Crystal record: Ti5NbRu6 (Immm)

Ti5NbRu6 was modelled from Ti5NbCo6 (Immm) by replacing Co by Ir, then replacing Ir by Ru.

How was it computed?
We optimised the atoms and lattice with plane-wave r2SCAN in our DFT code, keeping the symmetry. We then ran the hybrid HSE06 (our DFT code) on the result. For comparison we relaxed it with PBEsol (our DFT code) and the machine-learned potential PET-OMAD-S.

Computing times, on virtual CPUs of a shared AMD EPYC server
Method | k-points | One run
r2SCAN (our DFT code) | 7×7×7 | 1.7 min on 1 CPU
r2SCAN (GPAW) | 7×7×7 | not given
PBEsol (our DFT code) | 7×7×7 | 71 s on 1 CPU
r2SCAN+SOC (our DFT code) | 7×7×7 | 89 s on 4 CPUs
HSE06 (our DFT code) | 7×7×7 | 64 s on 12 CPUs
PET-OMAD-S | n/a | under 1 s on 1 CPU
One run is the wall time to compute the 12-atom cell from scratch, at fixed geometry with those k-points, plus any analysis of its bands, orbitals and charges, which differs between methods.

HSE06 tends to make a metal's bands too wide and its moments too large, so a GGA is often nearer to measurement. The density of states is a broadened average over interpolated bands, and can be 20% or more from the value at the Fermi level itself.

What does the calculation predict?
Property | Method and value
Formation energy (eV/atom) | r2SCAN gives −0.757, PBEsol gives −0.669, PET-OMAD-S gives −0.659
Volume per atom (Å³) | r2SCAN gives 14.65, PBEsol gives 14.36, PET-OMAD-S gives 14.36
Bulk modulus (GPa) | PBEsol gives 238, PET-OMAD-S gives 212
Density of states within 0.4 eV of E_F (states/eV per atom) | r2SCAN gives 0.40, HSE06 gives 0.23, PBEsol gives 0.47
Shear modulus (GPa) | PBEsol gives 110, PET-OMAD-S gives 99
Debye temperature from elasticity (K) | PBEsol gives 478, PET-OMAD-S gives 452
Highest phonon at Γ (cm⁻¹) | PBEsol gives 321, PET-OMAD-S gives 312

It has no band gap in r2SCAN, and the states at the Fermi level are mainly Ti d and Ru d. It has none in HSE06 either.

What is known of its stability?
At 0 K, PBEsol finds no imaginary vibration at the zone centre.

Where are the atoms?
Orthorhombic, Immm (No. 71), with a = 4.364 Å, b = 6.162 Å, c = 13.073 Å
Ti 2a (0, 0, 0), 4i (0, 0, 0.3317), 4j (1/2, 0, 0.1671)
Ru 4h (1/2, 0.247, 0), 8l (0, 0.249, 0.1673)
Nb 2d (0, 1/2, 0)